Relaxed structures: InN

Biaxial strain was applied to InN in the (0001) plane. Positive strain is tensile. The atoms and the rest of the lattice relaxed, so that the only stress is the imposed one.

InN (P63mc), -0.75% biaxial strain in the (0001) plane, relaxed in PBEsol (Quantum ESPRESSO):
{"group": "P6_3mc", "cell": {"a": 3.505, "c": 5.737}, "sites": [["In", "2b", "1/3", "2/3", 0.002], ["N", "2b", "1/3", "2/3", 0.378]]}

InN (P63mc), -2.25% biaxial strain in the (0001) plane, relaxed in PBEsol (Quantum ESPRESSO):
{"group": "P6_3mc", "cell": {"a": 3.452, "c": 5.804}, "sites": [["In", "2b", "1/3", "2/3", 0.005], ["N", "2b", "1/3", "2/3", 0.375]]}

InN (P63mc), -2.25% biaxial strain in the (0001) plane, other dimensions held, relaxed in PBEsol (Quantum ESPRESSO):
{"group": "P6_3mc", "cell": {"a": 3.452, "c": 5.703}, "sites": [["In", "2b", "1/3", "2/3", 0.0032], ["N", "2b", "1/3", "2/3", 0.3768]]}
